Relaxed structures: In4TeSeS2

In In4TeSeS2, every In atom was replaced by Al or Ga. Each began in the structure of In4TeSeS2, and the atoms and the lattice relaxed within its symmetry.

In4TeSeS2 (P3m1), relaxed in r2SCAN+D3(BJ) (our DFT code):
{"group": "P3m1", "cell": {"a": 4.025, "c": 16.761}, "sites": [["In", "1a", 0, 0, 0.0715], ["In", "1a", 0, 0, 0.9057], ["In", "1c", "2/3", "1/3", 0.419], ["In", "1c", "2/3", "1/3", 0.5855], ["S", "1a", 0, 0, 0.3543], ["S", "1b", "1/3", "2/3", 0.8413], ["Se", "1a", 0, 0, 0.6603], ["Te", "1b", "1/3", "2/3", 0.1626]]}

In4TeSeS2 (P3m1), relaxed in rVV10 (our DFT code):
{"group": "P3m1", "cell": {"a": 4.115, "c": 16.587}, "sites": [["In", "1a", 0, 0, 0.0739], ["In", "1a", 0, 0, 0.9033], ["In", "1c", "2/3", "1/3", 0.4163], ["In", "1c", "2/3", "1/3", 0.5876], ["S", "1a", 0, 0, 0.3501], ["S", "1b", "1/3", "2/3", 0.8375], ["Se", "1a", 0, 0, 0.6642], ["Te", "1b", "1/3", "2/3", 0.1671]]}

In4TeSeS2 (P3m1), relaxed in optB86b-vdW (VASP):
{"group": "P3m1", "cell": {"a": 4.045, "c": 16.645}, "sites": [["In", "1a", 0, 0, 0.0729], ["In", "1a", 0, 0, 0.9051], ["In", "1c", "2/3", "1/3", 0.4175], ["In", "1c", "2/3", "1/3", 0.586], ["S", "1a", 0, 0, 0.3507], ["S", "1b", "1/3", "2/3", 0.8385], ["Se", "1a", 0, 0, 0.663], ["Te", "1b", "1/3", "2/3", 0.1662]]}

In4TeSeS2 (P3m1), relaxed in r2SCAN+D3(BJ)+SOC (our DFT code):
{"group": "P3m1", "cell": {"a": 4.024, "c": 16.76}, "sites": [["In", "1a", 0, 0, 0.0714], ["In", "1a", 0, 0, 0.9056], ["In", "1c", "2/3", "1/3", 0.419], ["In", "1c", "2/3", "1/3", 0.5855], ["S", "1a", 0, 0, 0.3544], ["S", "1b", "1/3", "2/3", 0.8413], ["Se", "1a", 0, 0, 0.6602], ["Te", "1b", "1/3", "2/3", 0.1626]]}

In4TeSeS2 (P3m1), relaxed in LDA (CP2K):
{"group": "P3m1", "cell": {"a": 3.983, "c": 16.275}, "sites": [["In", "1a", 0, 0, 0.0729], ["In", "1a", 0, 0, 0.9042], ["In", "1c", "2/3", "1/3", 0.4176], ["In", "1c", "2/3", "1/3", 0.5869], ["S", "1a", 0, 0, 0.3499], ["S", "1b", "1/3", "2/3", 0.837], ["Se", "1a", 0, 0, 0.6646], ["Te", "1b", "1/3", "2/3", 0.1669]]}

Al4TeSeS2 (P3m1), relaxed in r2SCAN+D3(BJ) (our DFT code):
{"group": "P3m1", "cell": {"a": 3.738, "c": 16.346}, "sites": [["Al", "1a", 0, 0, 0.0668], ["Al", "1a", 0, 0, 0.9097], ["Al", "1c", "2/3", "1/3", 0.4231], ["Al", "1c", "2/3", "1/3", 0.5805], ["S", "1a", 0, 0, 0.3645], ["S", "1b", "1/3", "2/3", 0.8512], ["Se", "1a", 0, 0, 0.6503], ["Te", "1b", "1/3", "2/3", 0.1538]]}

Al4TeSeS2 (P3m1), relaxed in rVV10 (our DFT code):
{"group": "P3m1", "cell": {"a": 3.799, "c": 16.255}, "sites": [["Al", "1a", 0, 0, 0.0675], ["Al", "1a", 0, 0, 0.9088], ["Al", "1c", "2/3", "1/3", 0.4221], ["Al", "1c", "2/3", "1/3", 0.5812], ["S", "1a", 0, 0, 0.3626], ["S", "1b", "1/3", "2/3", 0.8494], ["Se", "1a", 0, 0, 0.6525], ["Te", "1b", "1/3", "2/3", 0.1559]]}

Al4TeSeS2 (P3m1), relaxed in optB86b-vdW (VASP):
{"group": "P3m1", "cell": {"a": 3.751, "c": 16.285}, "sites": [["Al", "1a", 0, 0, 0.0674], ["Al", "1a", 0, 0, 0.9093], ["Al", "1c", "2/3", "1/3", 0.4223], ["Al", "1c", "2/3", "1/3", 0.5808], ["S", "1a", 0, 0, 0.3619], ["S", "1b", "1/3", "2/3", 0.849], ["Se", "1a", 0, 0, 0.6527], ["Te", "1b", "1/3", "2/3", 0.1565]]}

Al4TeSeS2 (P3m1), relaxed in r2SCAN+D3(BJ)+SOC (our DFT code):
{"group": "P3m1", "cell": {"a": 3.738, "c": 16.348}, "sites": [["Al", "1a", 0, 0, 0.0668], ["Al", "1a", 0, 0, 0.9098], ["Al", "1c", "2/3", "1/3", 0.4231], ["Al", "1c", "2/3", "1/3", 0.5805], ["S", "1a", 0, 0, 0.3645], ["S", "1b", "1/3", "2/3", 0.8512], ["Se", "1a", 0, 0, 0.6503], ["Te", "1b", "1/3", "2/3", 0.1539]]}

Al4TeSeS2 (P3m1), relaxed in LDA (CP2K):
{"group": "P3m1", "cell": {"a": 3.699, "c": 16.01}, "sites": [["Al", "1a", 0, 0, 0.068], ["Al", "1a", 0, 0, 0.9091], ["Al", "1c", "2/3", "1/3", 0.4222], ["Al", "1c", "2/3", "1/3", 0.5815], ["S", "1a", 0, 0, 0.3606], ["S", "1b", "1/3", "2/3", 0.8477], ["Se", "1a", 0, 0, 0.6539], ["Te", "1b", "1/3", "2/3", 0.157]]}

Ga4TeSeS2 (P3m1), relaxed in r2SCAN+D3(BJ) (our DFT code):
{"group": "P3m1", "cell": {"a": 3.756, "c": 15.952}, "sites": [["Ga", "1a", 0, 0, 0.0653], ["Ga", "1a", 0, 0, 0.9134], ["Ga", "1c", "2/3", "1/3", 0.4256], ["Ga", "1c", "2/3", "1/3", 0.5782], ["S", "1a", 0, 0, 0.3634], ["S", "1b", "1/3", "2/3", 0.8513], ["Se", "1a", 0, 0, 0.65], ["Te", "1b", "1/3", "2/3", 0.1527]]}

Ga4TeSeS2 (P3m1), relaxed in rVV10 (our DFT code):
{"group": "P3m1", "cell": {"a": 3.844, "c": 15.865}, "sites": [["Ga", "1a", 0, 0, 0.0671], ["Ga", "1a", 0, 0, 0.9114], ["Ga", "1c", "2/3", "1/3", 0.4236], ["Ga", "1c", "2/3", "1/3", 0.5801], ["S", "1a", 0, 0, 0.36], ["S", "1b", "1/3", "2/3", 0.8479], ["Se", "1a", 0, 0, 0.6537], ["Te", "1b", "1/3", "2/3", 0.1563]]}

Ga4TeSeS2 (P3m1), relaxed in optB86b-vdW (VASP):
{"group": "P3m1", "cell": {"a": 3.78, "c": 15.864}, "sites": [["Ga", "1a", 0, 0, 0.0665], ["Ga", "1a", 0, 0, 0.9127], ["Ga", "1c", "2/3", "1/3", 0.4243], ["Ga", "1c", "2/3", "1/3", 0.5788], ["S", "1a", 0, 0, 0.3602], ["S", "1b", "1/3", "2/3", 0.8487], ["Se", "1a", 0, 0, 0.6528], ["Te", "1b", "1/3", "2/3", 0.156]]}

Ga4TeSeS2 (P3m1), relaxed in r2SCAN+D3(BJ)+SOC (our DFT code):
{"group": "P3m1", "cell": {"a": 3.756, "c": 15.955}, "sites": [["Ga", "1a", 0, 0, 0.0652], ["Ga", "1a", 0, 0, 0.9134], ["Ga", "1c", "2/3", "1/3", 0.4256], ["Ga", "1c", "2/3", "1/3", 0.5782], ["S", "1a", 0, 0, 0.3635], ["S", "1b", "1/3", "2/3", 0.8513], ["Se", "1a", 0, 0, 0.6501], ["Te", "1b", "1/3", "2/3", 0.1527]]}

Ga4TeSeS2 (P3m1), relaxed in LDA (CP2K):
{"group": "P3m1", "cell": {"a": 3.726, "c": 15.565}, "sites": [["Ga", "1a", 0, 0, 0.0661], ["Ga", "1a", 0, 0, 0.9118], ["Ga", "1c", "2/3", "1/3", 0.4247], ["Ga", "1c", "2/3", "1/3", 0.5797], ["S", "1a", 0, 0, 0.3602], ["S", "1b", "1/3", "2/3", 0.8474], ["Se", "1a", 0, 0, 0.654], ["Te", "1b", "1/3", "2/3", 0.1561]]}
